Y3LiCu2 (P4/mmm)

Y3LiCu2 was derived from Y3PdCu2 (P4/mmm) by replacing Pd by Li.

How was it computed?
Structure relaxed by r2SCAN in a DFT program. Relaxed separately: the hybrid HSE06.

Computing times, on virtual CPUs of a shared AMD EPYC server
Method | k-points | One run
r2SCAN | 10×10×4 | 48 s on 1 CPU
r2SCAN+D3(BJ)+SOC | 10×10×4 | 93 s on 1 CPU
HSE06 | 8×8×3 | 36 s on 4 CPUs
HSE12 | 8×8×3 | 40 s on 4 CPUs
One run is the wall time to compute the 6-atom cell from scratch, at fixed geometry with those k-points, plus any analysis of its bands, orbitals and charges, which differs between methods.

The plasma energy is the unscreened one, from the bands' slopes on the Fermi surface, which was sampled on a fine grid of its own, and not on the k-mesh. It is not the plasmon's energy, which is shifted by transitions between bands. Among metals that have been measured, Drude fits to optical data mostly come within 10% of such values for simple and noble metals. They are up to about 40% lower for transition metals and their compounds, and lower still for strongly correlated ones. The mean over directions is a root mean square. The resistivity is only the part that phonons cause in a perfect, ordered crystal, by the Boltzmann equation with harmonic phonons and no thermal expansion. In tests, half of 74 compounds measured 1.1 to 2 times r2SCAN's value, or 1.2 to 2.1 times PBEsol's, in part from their defects. A quarter measured more, carbides often several times as much, and a few about a third less than was computed. The mean over directions is the inverse of the mean conductivity, and is near a polycrystal's value. HSE06 tends to make a metal's bands too wide and its moments too large, so a GGA is often nearer to measurement.

Where are the atoms?
data_Y3LiCu2
_symmetry_space_group_name_H-M 'P4/mmm'
_symmetry_Int_Tables_number 123
_cell_length_a 3.516
_cell_length_b 3.516
_cell_length_c 10.888
_cell_angle_alpha 90
_cell_angle_beta 90
_cell_angle_gamma 90
loop_
_atom_site_label
_atom_site_fract_x
_atom_site_fract_y
_atom_site_fract_z
Cu1 0.5 0.5 0.1633
Y1 0 0 0
Y2 0 0 0.3092
Li1 0.5 0.5 0.5

What does the calculation predict?
Property | r2SCAN | HSE06
Formation energy (eV/atom) | −0.130 | −0.141
Volume per atom (Å³) | 22.43 | 22.73
Resistivity from phonons at 300 K (mean over directions), in μΩ cm | 32.7 | n/a
Drude plasma energy (mean over directions), in eV | 4.15 | n/a

It has no band gap in r2SCAN. It has none in HSE06 or HSE12 either.

What is known of its stability?
At 0 K, r2SCAN finds no imaginary vibration in a supercell of 192 atoms.